Relaxed structures: TiGeSi

Films of TiGeSi with (110) faces were cut to different thicknesses. Each has the bulk's composition, and bare surfaces. Indices refer to the conventional cell of the ordered crystal (F222). The in-plane lattice was held at the bulk's, and all atoms relaxed.

TiGeSi (F222), relaxed in PBEsol (GPAW):
{"group": "F222", "cell": {"a": 4.88, "b": 8.365, "c": 8.629}, "sites": [["Ge", "8f", 0, 0.1656, 0], ["Si", "8i", 0.25, 0.0835, 0.25], ["Ti", "4b", 0, 0, 0.5], ["Ti", "4d", 0.25, 0.25, 0.75]]}

The (110) surface of TiGeSi (F222), 4.2 Å film, relaxed in PBEsol (GPAW):
12
Lattice="4.8423 0 0 0 8.6289 0 0 0 16.5072" pbc="T T F"
Ge 2.509 4.914 6.644
Si 0.077 5.932 6.781
Ti 3.537 2.525 7.193
Ti 1.16 8.237 7.182
Ge 3.618 8.591 7.839
Si 1.164 2.159 7.916
Si 2.522 6.473 8.591
Ge 0.068 4.276 8.668
Ti 2.526 3.922 9.325
Ti 0.149 6.84 9.314
Si 3.609 1.618 9.726
Ge 1.177 0.6 9.863

The (110) surface of TiGeSi (F222), 6.3 Å film, relaxed in PBEsol (GPAW):
18
Lattice="4.8423 0 0 0 8.6289 0 0 0 18.6127" pbc="T T F"
Ge 2.449 4.233 6.34
Si 0.291 6.621 6.479
Si 1.249 2.496 7.75
Ge 3.65 8.258 7.659
Ge 4.662 4.473 7.757
Si 2.252 6.32 7.943
Ti 1.2 0.069 8.169
Ti 3.631 2.059 8.222
Ti 2.457 4.319 9.306
Ti 0.036 6.444 9.306
Ti 3.714 0.069 10.444
Ti 1.284 2.059 10.391
Si 2.663 6.32 10.67
Si 3.665 2.496 10.863
Ge 0.253 4.473 10.856
Ge 1.265 8.258 10.954
Si 4.624 6.621 12.134
Ge 2.466 4.233 12.273

The (110) surface of TiGeSi (F222), 8.4 Å film, relaxed in PBEsol (GPAW):
24
Lattice="4.8423 0 0 0 8.6289 0 0 0 20.7183" pbc="T T F"
Ge 2.182 4.097 6.616
Si 4.573 6.724 6.749
Ti 1.253 8.623 7.25
Ti 3.679 2.159 7.285
Ge 4.716 4.431 7.832
Si 2.285 6.355 7.849
Ge 3.655 8.564 8.431
Si 1.247 2.206 8.452
Ti 2.423 4.316 9.417
Ti 0.004 6.466 9.432
Si 3.72 2.16 9.933
Ge 1.297 8.617 9.943
Ge 0.004 4.303 10.776
Si 2.424 6.475 10.786
Ti 3.72 0.001 11.301
Ti 1.297 2.151 11.286
Ge 2.488 4.249 12.287
Si 0.054 6.52 12.266
Ge 1.427 0.116 12.886
Si 3.859 2.041 12.869
Ti 2.465 6.474 13.433
Ti 0.048 4.308 13.469
Si 1.57 2.409 13.969
Ge 3.961 8.411 14.102
